Relaxed structures: Nb3B2

In Nb3B2, every B atom was replaced by C or P. Each began in the structure of Nb3B2, and the atoms and the lattice relaxed within its symmetry.

Nb3B2 (P4/mbm), relaxed in r2SCAN (our DFT code):
{"group": "P4/mbm", "cell": {"a": 6.206, "c": 3.295}, "sites": [["B", "4g", 0.1054, 0.3946, 0], ["Nb", "2a", 0, 0, 0], ["Nb", "4h", 0.1784, 0.6784, 0.5]]}

Nb3B2 (P4/mbm), relaxed in r2SCAN+SOC (our DFT code):
{"group": "P4/mbm", "cell": {"a": 6.206, "c": 3.295}, "sites": [["B", "4g", 0.1054, 0.3946, 0], ["Nb", "2a", 0, 0, 0], ["Nb", "4h", 0.1784, 0.6784, 0.5]]}

Nb3B2 (P4/mbm), relaxed in OFR2 (VASP):
{"group": "P4/mbm", "cell": {"a": 6.185, "c": 3.278}, "sites": [["B", "4g", 0.1065, 0.3935, 0], ["Nb", "2a", 0, 0, 0], ["Nb", "4h", 0.1783, 0.6783, 0.5]]}

Nb3B2 (P4/mbm), relaxed in HSE06 (our DFT code):
{"group": "P4/mbm", "cell": {"a": 6.178, "c": 3.285}, "sites": [["B", "4g", 0.1059, 0.3941, 0], ["Nb", "2a", 0, 0, 0], ["Nb", "4h", 0.1781, 0.6781, 0.5]]}

Nb3C2 (P4/mbm), relaxed in r2SCAN+SOC (our DFT code):
{"group": "P4/mbm", "cell": {"a": 6.18, "c": 3.176}, "sites": [["C", "4g", 0.1518, 0.3482, 0], ["Nb", "2a", 0, 0, 0], ["Nb", "4h", 0.1563, 0.6563, 0.5]]}

Nb3C2 (P4/mbm), relaxed in OFR2 (VASP):
{"group": "P4/mbm", "cell": {"a": 6.161, "c": 3.159}, "sites": [["C", "4g", 0.1502, 0.3498, 0], ["Nb", "2a", 0, 0, 0], ["Nb", "4h", 0.1562, 0.6562, 0.5]]}

Nb3C2 (P4/mbm), relaxed in HSE06 (our DFT code):
{"group": "P4/mbm", "cell": {"a": 6.138, "c": 3.16}, "sites": [["C", "4g", 0.1502, 0.3498, 0], ["Nb", "2a", 0, 0, 0], ["Nb", "4h", 0.1559, 0.6559, 0.5]]}

Nb3C2 (P4/mbm), relaxed in LDA (SIESTA):
{"group": "P4/mbm", "cell": {"a": 6.109, "c": 3.136}, "sites": [["C", "4g", 0.1496, 0.3504, 0], ["Nb", "2a", 0, 0, 0], ["Nb", "4h", 0.1573, 0.6573, 0.5]]}

Nb3P2 (P4/mbm), relaxed in r2SCAN (our DFT code):
{"group": "P4/mbm", "cell": {"a": 6.725, "c": 3.416}, "sites": [["Nb", "2a", 0, 0, 0], ["Nb", "4h", 0.1524, 0.6524, 0.5], ["P", "4g", 0.1452, 0.3548, 0]]}

Nb3P2 (P4/mbm), relaxed in r2SCAN+SOC (our DFT code):
{"group": "P4/mbm", "cell": {"a": 6.726, "c": 3.415}, "sites": [["Nb", "2a", 0, 0, 0], ["Nb", "4h", 0.1524, 0.6524, 0.5], ["P", "4g", 0.1453, 0.3547, 0]]}

Nb3P2 (P4/mbm), relaxed in OFR2 (VASP):
{"group": "P4/mbm", "cell": {"a": 6.713, "c": 3.39}, "sites": [["Nb", "2a", 0, 0, 0], ["Nb", "4h", 0.1521, 0.6521, 0.5], ["P", "4g", 0.146, 0.354, 0]]}

Nb3P2 (P4/mbm), relaxed in HSE06 (our DFT code):
{"group": "P4/mbm", "cell": {"a": 6.675, "c": 3.405}, "sites": [["Nb", "2a", 0, 0, 0], ["Nb", "4h", 0.1525, 0.6525, 0.5], ["P", "4g", 0.1445, 0.3555, 0]]}

Nb3P2 (P4/mbm), relaxed in LDA (SIESTA):
{"group": "P4/mbm", "cell": {"a": 6.654, "c": 3.369}, "sites": [["Nb", "2a", 0, 0, 0], ["Nb", "4h", 0.1542, 0.6542, 0.5], ["P", "4g", 0.1443, 0.3557, 0]]}

Nb3P2 (P4/mbm), held on the lattice of Nb3B2, relaxed in r2SCAN (our DFT code):
{"group": "P4/mbm", "cell": {"a": 6.206, "c": 3.295}, "sites": [["Nb", "2a", 0, 0, 0], ["Nb", "4h", 0.1645, 0.6645, 0.5], ["P", "4g", 0.1322, 0.3678, 0]]}

Nb3P2 (P4/mbm), held on the lattice of Nb3B2, relaxed in PBEsol (our DFT code):
{"group": "P4/mbm", "cell": {"a": 6.167, "c": 3.269}, "sites": [["Nb", "2a", 0, 0, 0], ["Nb", "4h", 0.165, 0.665, 0.5], ["P", "4g", 0.1322, 0.3678, 0]]}

Nb3P2 (P4/mbm), held on the lattice of Nb3B2, relaxed in r2SCAN+SOC (our DFT code):
{"group": "P4/mbm", "cell": {"a": 6.206, "c": 3.295}, "sites": [["Nb", "2a", 0, 0, 0], ["Nb", "4h", 0.1645, 0.6645, 0.5], ["P", "4g", 0.1322, 0.3678, 0]]}

Nb3P2 (P4/mbm), held on the lattice of Nb3B2, relaxed in OFR2 (VASP):
{"group": "P4/mbm", "cell": {"a": 6.184, "c": 3.278}, "sites": [["Nb", "2a", 0, 0, 0], ["Nb", "4h", 0.1644, 0.6644, 0.5], ["P", "4g", 0.1326, 0.3674, 0]]}

Nb3P2 (P4/mbm), held on the lattice of Nb3B2, relaxed in HSE06 (our DFT code):
{"group": "P4/mbm", "cell": {"a": 6.178, "c": 3.285}, "sites": [["Nb", "2a", 0, 0, 0], ["Nb", "4h", 0.1643, 0.6643, 0.5], ["P", "4g", 0.1326, 0.3674, 0]]}

Nb3P2 (P4/mbm), held on the lattice of Nb3B2, relaxed in LDA (SIESTA):
{"group": "P4/mbm", "cell": {"a": 6.133, "c": 3.25}, "sites": [["Nb", "2a", 0, 0, 0], ["Nb", "4h", 0.1656, 0.6656, 0.5], ["P", "4g", 0.1319, 0.3681, 0]]}
